Relaxed structures: IrPd3Ge2Si2

The amount of As in IrPd3Ge2Si2 was varied, by putting it in place of one Ge atom (site 2 of 2) in cells of 32 and 16 atoms. In each cell the atoms and the lattice relaxed.

IrPd3Ge2Si2 (Pm), relaxed in HSE06:
{"group": "Pm", "cell": {"a": 5.61, "b": 3.489, "c": 6.188, "beta": 90.43}, "sites": [["Ge", "1a", 0.1829, 0, 0.5742], ["Ge", "1a", 0.6783, 0, 0.9273], ["Ir", "1a", 0.5027, 0, 0.306], ["Pd", "1a", 0.0051, 0, 0.1938], ["Pd", "1b", 0.0044, 0.5, 0.8125], ["Pd", "1b", 0.5015, 0.5, 0.6899], ["Si", "1b", 0.327, 0.5, 0.0834], ["Si", "1b", 0.7981, 0.5, 0.413]]}

IrPd3Ge2Si2 (Pm), relaxed in HSEsol:
{"group": "Pm", "cell": {"a": 5.557, "b": 3.475, "c": 6.127, "beta": 90.4}, "sites": [["Ge", "1a", 0.1825, 0, 0.5754], ["Ge", "1a", 0.678, 0, 0.9263], ["Ir", "1a", 0.5036, 0, 0.3067], ["Pd", "1a", 0.006, 0, 0.193], ["Pd", "1b", 0.0027, 0.5, 0.8125], ["Pd", "1b", 0.5003, 0.5, 0.6896], ["Si", "1b", 0.327, 0.5, 0.0833], ["Si", "1b", 0.8, 0.5, 0.4131]]}

As substituting for Ge (site 2 of 2) in IrPd3Ge2Si2 (Pm), 12.5% As, relaxed in r2SCAN:
32
Lattice="-5.5946 0 6.1789 5.6311 0 6.2121 -5.6129 7.0621 -0.0166" pbc="T T T"
Pd -2.793 1.773 1.903
Pd -2.786 5.304 1.901
Ge 1.028 0 2.643
Ge -4.582 3.549 2.622
Si -1.118 1.773 3.637
Si -6.731 5.29 3.62
Si -1.148 5.286 3.656
Ir -2.786 0 4.285
Ir 2.835 0 4.31
Ir -2.781 3.531 4.299
Pd 0.038 0 4.992
Pd -5.569 3.508 4.976
Pd 0.044 3.555 4.992
Si -3.749 1.765 5.675
Si 1.849 1.768 5.675
Si -3.764 5.294 5.658
Ge -1.774 0 6.641
Ge -7.39 3.531 6.635
Ge 3.825 0 6.662
Ge -1.777 3.531 6.652
Pd -5.561 1.751 7.34
Pd 0.052 1.794 7.343
Pd -5.561 5.268 7.327
Pd 0.052 5.311 7.357
Pd -2.767 1.758 8.096
Pd -2.775 5.289 8.098
As 1.054 0 8.837
Ge -4.564 3.513 8.817
Si -1.13 1.776 9.852
Ir -2.762 3.531 10.494
Pd 0.057 0 11.19
Si -3.731 5.297 11.87

As substituting for Ge (site 2 of 2) in IrPd3Ge2Si2 (Pm), 12.5% As, relaxed in PBEsol:
32
Lattice="-5.5653 0 6.132 5.6015 0 6.1648 -5.5834 7.0356 -0.0164" pbc="T T T"
Pd -2.792 1.764 1.899
Pd -2.783 5.283 1.895
Ge 1.017 0 2.611
Ge -4.565 3.534 2.591
Si -1.097 1.764 3.611
Si -6.681 5.271 3.595
Si -1.12 5.267 3.625
Ir -2.761 0 4.244
Ir 2.833 0 4.268
Ir -2.754 3.518 4.258
Pd -5.526 3.498 4.949
Pd 0.053 0 4.965
Pd 0.058 3.537 4.965
Si -3.736 1.759 5.629
Si 1.835 1.76 5.628
Si -3.749 5.275 5.612
Ge -1.768 0 6.6
Ge 3.803 0 6.621
Ge -7.355 3.515 6.594
Ge -1.772 3.52 6.611
Pd -5.549 1.746 7.276
Pd 0.036 1.783 7.282
Pd -5.548 5.252 7.266
Pd 0.034 5.29 7.293
Pd -2.765 1.753 8.044
Pd -2.774 5.272 8.048
Ge -4.547 3.502 8.739
As 1.037 0 8.758
Si -1.102 1.769 9.774
Ir -2.736 3.518 10.406
Pd 0.073 0 11.116
Si -3.718 5.277 11.778

As substituting for Ge (site 2 of 2) in IrPd3Ge2Si2 (Pm), 12.5% As, relaxed in HSE06:
32
Lattice="-5.5936 0 6.1571 5.6301 0 6.1902 -5.6118 7.013 -0.0165" pbc="T T T"
Pd -2.796 1.761 1.905
Pd -2.785 5.268 1.901
Ge 1.027 0 2.635
Ge -4.582 3.529 2.612
Si -1.118 1.761 3.627
Si -6.73 5.252 3.61
Si -1.141 5.251 3.642
Ir -2.785 0 4.259
Ir 2.836 0 4.288
Ir -2.778 3.51 4.276
Pd 0.039 0 4.98
Pd -5.566 3.483 4.964
Pd 0.046 3.53 4.98
Si -3.763 5.258 5.638
Si -3.747 1.754 5.652
Si 1.849 1.755 5.654
Ge -1.778 0 6.613
Ge 3.821 0 6.636
Ge -7.391 3.505 6.611
Ge -1.779 3.508 6.627
Pd -5.564 1.735 7.31
Pd 0.05 1.777 7.32
Pd -5.562 5.236 7.304
Pd 0.048 5.278 7.327
Pd -2.767 1.745 8.075
Pd -2.778 5.252 8.079
As 1.054 0 8.806
Ge -4.564 3.484 8.785
Si -1.123 1.762 9.816
Ir -2.759 3.503 10.45
Pd 0.06 0 11.152
Si -3.729 5.259 11.826

As substituting for Ge (site 2 of 2) in IrPd3Ge2Si2 (Pm), 12.5% As, relaxed in HSEsol:
32
Lattice="-5.5486 0 6.101 5.5841 0 6.1331 -5.5663 6.9714 -0.016" pbc="T T T"
Pd -2.78 1.75 1.889
Pd -2.77 5.237 1.885
Ge 1.016 0 2.605
Ge -4.546 3.508 2.583
Si -1.099 1.75 3.591
Si -6.665 5.221 3.575
Si -1.121 5.22 3.604
Ir -2.758 0 4.216
Ir 2.818 0 4.244
Ir -2.751 3.49 4.233
Pd 0.043 0 4.94
Pd -5.517 3.464 4.924
Pd 0.05 3.507 4.94
Si -3.719 1.744 5.602
Si 1.833 1.744 5.605
Si -3.734 5.228 5.589
Ge -1.766 0 6.557
Ge 3.789 0 6.579
Ge -7.333 3.484 6.554
Ge -1.766 3.487 6.57
Pd -5.529 1.726 7.243
Pd -5.527 5.207 7.239
Pd 0.039 1.765 7.255
Pd 0.037 5.246 7.259
Pd -2.752 1.734 8.002
Pd -2.762 5.222 8.006
As 1.042 0 8.719
Ge -4.529 3.464 8.7
Si -1.103 1.752 9.721
Ir -2.733 3.481 10.35
Pd 0.064 0 11.054
Si -3.701 5.227 11.719

As substituting for Ge (site 2 of 2) in IrPd3Ge2Si2 (Pm), 25% As, relaxed in r2SCAN:
16
Lattice="-5.5968 3.5645 -0.0141 5.5968 3.5645 0.0141 -0.0155 -3.5645 -6.1801" pbc="T T T"
Ge -1.81 0 -5.719
Ge 3.796 0 -5.704
Pd 0.018 -1.804 -5.04
Pd 0.018 1.804 -5.04
Pd -2.794 1.78 -4.282
Pd 2.803 1.785 -4.268
As 1.014 0 -3.558
Ge 1.008 3.565 -3.55
Si -1.157 1.791 -2.522
Si 4.44 1.773 -2.508
Ir -2.805 3.565 -1.901
Ir 2.817 3.565 -1.877
Pd 0.022 0 -1.202
Pd 0.021 3.565 -1.2
Si 1.839 1.788 -0.521
Si 1.839 5.341 -0.521

As substituting for Ge (site 2 of 2) in IrPd3Ge2Si2 (Pm), 25% As, relaxed in PBEsol:
16
Lattice="-5.5642 3.5527 -0.0144 5.5642 3.5527 0.0144 -0.0159 -3.5527 -6.1294" pbc="T T T"
Ge -1.804 0 -5.661
Ge 3.768 0 -5.647
Pd 0 -1.795 -5.003
Pd 0 1.795 -5.003
Pd -2.793 1.775 -4.236
Pd 2.772 1.778 -4.221
As 0.997 0 -3.541
Ge 0.995 3.553 -3.533
Si -1.129 1.786 -2.503
Si 4.436 1.767 -2.489
Ir -2.777 3.553 -1.895
Ir 2.815 3.553 -1.872
Pd 0.039 0 -1.182
Pd 0.037 3.553 -1.178
Si 1.823 1.782 -0.521
Si 1.823 5.323 -0.521

As substituting for Ge (site 2 of 2) in IrPd3Ge2Si2 (Pm), 25% As, relaxed in HSE06:
16
Lattice="-5.5859 3.5492 -0.014 5.5859 3.5492 0.014 -0.0155 -3.5492 -6.1493" pbc="T T T"
Ge -1.815 0 -5.689
Ge 3.788 0 -5.673
Pd 0.016 -1.789 -5.016
Pd 0.016 1.789 -5.016
Pd -2.791 1.776 -4.25
Pd 2.795 1.773 -4.236
As 1.009 0 -3.541
Ge 1.006 3.549 -3.54
Si -1.151 1.78 -2.504
Si 4.435 1.769 -2.49
Ir -2.798 3.549 -1.903
Ir 2.814 3.549 -1.877
Pd 0.026 0 -1.189
Pd 0.022 3.549 -1.194
Si 1.838 1.78 -0.524
Si 1.838 5.318 -0.524

As substituting for Ge (site 2 of 2) in IrPd3Ge2Si2 (Pm), 25% As, relaxed in HSEsol:
16
Lattice="-5.5392 3.5294 -0.0131 5.5392 3.5294 0.0131 -0.0144 -3.5294 -6.0918" pbc="T T T"
Ge -1.8 0 -5.631
Ge 3.755 0 -5.616
Pd 0.006 -1.777 -4.968
Pd 0.006 1.777 -4.968
Pd -2.774 1.766 -4.208
Pd 2.766 1.763 -4.195
As 1 0 -3.514
Ge 0.996 3.529 -3.514
Si -1.128 1.77 -2.485
Si 4.411 1.759 -2.472
Ir -2.769 3.529 -1.888
Ir 2.795 3.529 -1.864
Pd 0.032 0 -1.173
Pd 0.026 3.529 -1.178
Si 1.821 1.771 -0.518
Si 1.821 5.288 -0.518
